Relaxed structures: Mo3ReS6Se2

In Mo3ReS6Se2, every Mo atom was replaced by V, Sn or W. Each began in the structure of Mo3ReS6Se2, and the atoms and the lattice relaxed within its symmetry.

V3ReS6Se2 (P3m1), held on the lattice of Mo3ReS6Se2, spin-polarized, relaxed in PBE+D3(BJ) (GPAW):
{"group": "P3m1", "cell": {"a": 3.161, "c": 24.48}, "sites": [["Re", "1b", "1/3", "2/3", 0.3705], ["S", "1b", "1/3", "2/3", 0.0659], ["S", "1b", "1/3", "2/3", 0.1874], ["S", "1b", "1/3", "2/3", 0.5587], ["S", "1c", "2/3", "1/3", 0.3085], ["S", "1c", "2/3", "1/3", 0.8173], ["S", "1c", "2/3", "1/3", 0.9391], ["Se", "1b", "1/3", "2/3", 0.6861], ["Se", "1c", "2/3", "1/3", 0.4442], ["V", "1b", "1/3", "2/3", 0.8783], ["V", "1c", "2/3", "1/3", 0.1263], ["V", "1c", "2/3", "1/3", 0.6177]]}
